Zn4C4PN7 (P1)

This crystal was modelled from ZnCN2 (I-42d) by replacing 12.5% of the N by P in an ordered pattern.

Method
The geometry is from HSE06 (VASP, 520 eV cutoff). Values from r2SCAN (VASP) and the machine-learned potential PET-OMAD-S follow a separate relaxation.

Computing times, on virtual CPUs of a shared Intel Xeon server
Method | k-points | One run
HSE06 (VASP) | 3×3×3 | 15 min on 16 CPUs
r2SCAN (VASP) | 6×6×6 | 8.3 min on 16 CPUs
PET-OMAD-S | n/a | under 1 s on 1 CPU
One run is the wall time to compute the 16-atom cell from scratch, at fixed geometry with those k-points, plus any analysis of its bands, orbitals and charges, which differs between methods. Semilocal runs correct the energies, forces and stresses of HSE06 (VASP) for a coarse k-mesh, and a single run's time leaves them out.

The formation energy's elemental references include diamond-cubic C and orthorhombic P. The HSE06 k-mesh is coarse, which can put its gap about 0.1 eV off.

Structure
The crystal is triclinic (P1). Its primitive cell in extended XYZ format, in Å:
16
Lattice="-4.8267 4.7613 2.6873 4.7313 -4.8589 2.6886 4.563 4.5933 -2.8418" pbc="T T T"
C 2.218 5.278 -1.039
C 3.849 2.356 0.524
C 2.339 -0.818 2.094
C 0.64 2.156 3.394
P 1.068 5.057 0.147
N 3.821 1.818 -0.571
N 2.833 -0.958 3.208
N 0.683 2.738 2.322
N 7.679 0.531 0.711
N 5.465 -3.178 1.79
N 1.823 -0.726 0.987
N 3.825 2.896 1.622
Zn -2.506 5.128 2.045
Zn -0.369 2.464 0.633
Zn 2.228 4.047 1.877
Zn 0.144 7.177 0.528

Properties
Property | Method and value
Band gap (eV) | HSE06 gives 3.75, r2SCAN gives 2.97
Formation energy (eV/atom) | HSE06 gives −0.032, r2SCAN gives −0.105, PET-OMAD-S gives −0.013
Volume per atom (Å³) | HSE06 gives 14.59, r2SCAN gives 14.17, PET-OMAD-S gives 14.03
Bulk modulus (GPa) | PET-OMAD-S gives 66

In HSE06 the gap is indirect.

Stability
At 0 K, PET-OMAD-S finds no imaginary vibration in a supercell of 32 atoms. Its HSE06 energy of mixing from ZnCN2 and ZnCP2 in the I-42d structure is +21 meV/atom.